SiMoN2 (P3m1)

SiMoN2 was modelled from TiMoN2 (P3m1; itself made from NbN by substitution) by replacing Ti by Si.

We optimised the atoms and lattice with plane-wave PBE in Quantum ESPRESSO, keeping the symmetry. For comparison we relaxed it with the machine-learned potential PET-OMat-S.

Computing times, on virtual CPUs of a shared server
Method | k-points | One run
PBE (Quantum ESPRESSO) | 15×15×7 | 2.5 min on 1 CPU
LAK (VASP) | 15×15×7 | not given
PET-OMat-S | n/a | under 1 s on 1 CPU
One run is the wall time to compute the 4-atom cell from scratch, at fixed geometry with those k-points, plus any analysis of its bands, orbitals and charges, which differs between methods.

The density of states is a broadened average over interpolated bands, and can be 20% or more from the value at the Fermi level itself.

Method | Formation energy (eV/atom) | Volume per atom (Å³) | Bulk modulus (GPa) | Density of states at E_F (states/eV per atom)
PBE | −0.602 | 10.56 | n/a | 0.12
PET-OMat-S | −0.624 | 10.56 | 238 | n/a

It has no band gap in PBE, and the states at the Fermi level are mainly Mo d.

At 0 K, PET-OMat-S finds no imaginary vibration in a supercell of 16 atoms.

The crystal is trigonal (P3m1). Its primitive cell in POSCAR format:
SiMoN2
1.0
2.8941 0 0
-1.4471 2.5064 0
0 0 5.8204
N Si Mo
2 1 1
Direct
0.3333 0.6667 0.4148
0.6667 0.3333 0.8106
0.6667 0.3333 0.5159
0.3333 0.6667 0.0287